Crystal record: TaNbMoAu (F-43m)

This crystal was modelled from TaNbMoRh (F-43m) by replacing Rh by Au.

Structure relaxed by r2SCAN in our DFT code. Relaxed separately: PBEsol (our DFT code).

Computing times, on virtual CPUs of a shared AMD EPYC server
Method | k-points | One run
r2SCAN (our DFT code) | 10×10×10 | 29 s on 1 CPU
PBEsol (our DFT code) | 10×10×10 | 26 s on 1 CPU
MS2 (GPAW) | 10×10×10 | not given
mBEEF (VASP) | 10×10×10 | not given
HSE06 (our DFT code) | 8×8×8 | 36 s on 4 CPUs
PBEsol+DMFT (w2dynamics) | 16×16×16 | not given
One run is the wall time to compute the 4-atom cell from scratch, at fixed geometry with those k-points, plus any analysis of its bands, orbitals and charges, which differs between methods. DMFT's k-points and times are for primitive cells, which can have fewer atoms, and one run covers its bands and all the iterations of its loop.

A machine-learned potential finds that this structure, once disturbed, distorts and gains at least 48 meV per atom. The plasma energy is the unscreened one, from the bands' slopes on the Fermi surface, which was sampled on a fine grid of its own, and not on the k-mesh. It is not the plasmon's energy, which is shifted by transitions between bands. Among metals that have been measured, Drude fits to optical data mostly come within 10% of such values for simple and noble metals. They are up to about 40% lower for transition metals and their compounds, and lower still for strongly correlated ones. Spin-orbit coupling can matter with Au and Ta: in tests on metals with 5d elements, it lowered the plasma energy by 5% typically and 17% at most. The product ρλ of resistivity and mean free path follows from the Fermi surface alone, which was sampled on a fine grid of its own, and not on the k-mesh. It assumes one mean free path λ for all electrons, and gives neither ρ nor λ by itself. The smaller it is, the less resistivity a thin film's or wire's surfaces add. As a guide to real films it is rough: among metals that have been measured, fits to resistivity against thickness match it for some, and are larger for most, at times tenfold. Spin-orbit coupling can matter with Au and Ta: in tests on W and Pt, it raised ρλ by 10 to 25%.

{"space_group": "F-43m (No. 216)", "abc_angstrom": [6.509, 6.509, 6.509], "angles": [90, 90, 90], "sites": [["Nb", "4b", 0, 0, 0.5], ["Mo", "4c", 0.25, 0.25, 0.25], ["Au", "4d", 0.25, 0.25, 0.75], ["Ta", "4a", 0, 0, 0]]}

Method | Formation energy (eV/atom) | Volume per atom (Å³) | Drude plasma energy (mean over directions), in eV | Resistivity times mean free path, ρλ (mean over directions), in 10⁻¹⁶ Ω m²
r2SCAN | 0.053 | 17.23 | 4.42 | 10.54
PBEsol | 0.048 | 16.88 | 4.50 | 9.79

It has no band gap in r2SCAN, and the states at the Fermi level are mainly Nb d and Ta d. It has none in HSE06 either. Dynamical mean-field theory (PBEsol+DMFT in w2dynamics; U = 3.2 eV and J = 0.53 eV on Mo d; U = 3 eV and J = 0.48 eV on Nb d) describes the paramagnet at 600 K. Such results depend on U and J. The paramagnet is a Fermi liquid. It has a mass enhancement of 1.1 and no large unscreened d moment.

At 0 K, PBEsol finds almost no stiffness against one strain. In r2SCAN it is unstable against its elements.